Crystal record: Co2Mn3SbO8 (R-3m)

The starting structure is that of Co4CrSbO8 (C2/m), with the Co on one of its sites replaced by Mn, and Cr replaced by Mn.

Method
VASP relaxed the atoms and the lattice in PBE+U, with PBE PAW potentials (O, Mn_pv, Co, Sb), a 520 eV cutoff, Gaussian smearing of 0.05 eV, U = 3.9 eV on Mn d, U = 3.32 eV on Co d and 5×5×5 k-points along the computed cell's own vectors. r2SCAN was run once at that geometry, with no U, from the same starting spins. The spins are collinear and spin–orbit coupling is left out, so no moment has an orbital part. An atom's moment is the part within a sphere round it, so the atoms' moments needn't add up to the cell's. In a test, such moments on V to Ni lay typically 0.2 to 0.4 μB from measured ordered moments. In a test, a search of spin orders like the one below ended with antiparallel spins for three in four known antiferromagnets, and with parallel ones for seven in eight ferromagnets.

Computing times, on virtual CPUs of a shared server
Method | k-points | Work | Runs | Total CPU time
PBE+U (VASP) | 5×5×5 | 1 cell of 14 atoms, relaxed | 26 | 16 h
r2SCAN (VASP) | 5×5×5 | 1 cell of 14 atoms, fixed geometry | 1 | 30 min
A total includes any relaxation, mostly from another method's geometry, and further runs for band edges, spin states, other properties or references, whose cells and meshes can differ.

In a metal, r2SCAN tends to overstate moments. The PBE+U formation energy is against the pure elements, each relaxed by the same method but with no U on Mn or Co. It includes the fitted corrections of Wang et al. (2021) that the Materials Project uses: −0.687 eV for each O, −1.668 eV for each Mn and −1.638 eV for each Co. In a test on known compounds, such values lay typically 0.05 eV per atom from measured enthalpies, and over 0.18 in one case of ten. It doesn't show whether the crystal is stable against other compounds.

Structure
The crystal is trigonal (R-3m). Its 14-atom cell in fractional coordinates:
a, b, c = 6.128, 6.128, 6.281 Å; α, β, γ = 119.2°, 119.2°, 60°
O 0.2347 0.2347 0.704
O 0.2319 0.2319 0.2323
O 0.7686 0.2319 0.2323
O 0.2319 0.7686 0.2323
O 0.7653 0.7653 0.296
O 0.7681 0.7681 0.7677
O 0.2314 0.7681 0.7677
O 0.7681 0.2314 0.7677
Mn 0 0 0.5
Mn 0.5 0 0.5
Mn 0 0.5 0.5
Co 0.3619 0.3619 0.0858
Co 0.6381 0.6381 0.9142
Sb 0 0 0

Spin moments in μB, in the same order of atoms:
PBE+U: −0.11 −0.01 −0.01 −0.01 −0.11 −0.01 −0.01 −0.01 4.42 4.42 4.42 −2.67 −2.67 0.00
r2SCAN: −0.06 0.01 0.01 0.01 −0.06 0.01 0.01 0.01 4.29 4.29 4.29 −2.61 −2.61 0.01

Results
Property | Method and value
Net spin moment of the 14-atom cell | PBE+U gives 8.00 μB, r2SCAN gives 7.99 μB
Formation energy | PBE+U gives −1.810 eV/atom
Volume | PBE+U gives 12.06 Å³ per atom

In PBE+U the state given has antiparallel spins that don't cancel, and no gap or one of under 0.1 eV. Its spins started with sizes of 5 μB on Mn and 0.6 μB on Co. The crystal was first relaxed from a start with parallel spins, and two other patterns of signs were then tried at that geometry. The lower lay 52 meV per atom of Co or Mn below the first state, so it was relaxed in its turn and is the one given. The first had parallel spins, with a net moment of 20.00 μB for this cell. An order that wasn't tried may lie lower. The relaxation kept the symmetry of the atoms and their starting spins. Any distortions of under 0.02 Å were then averaged out. The crystal started in the space group C2/m and ended in R-3m. That change may belong to this one state at 0 K, and need not be seen in a sample.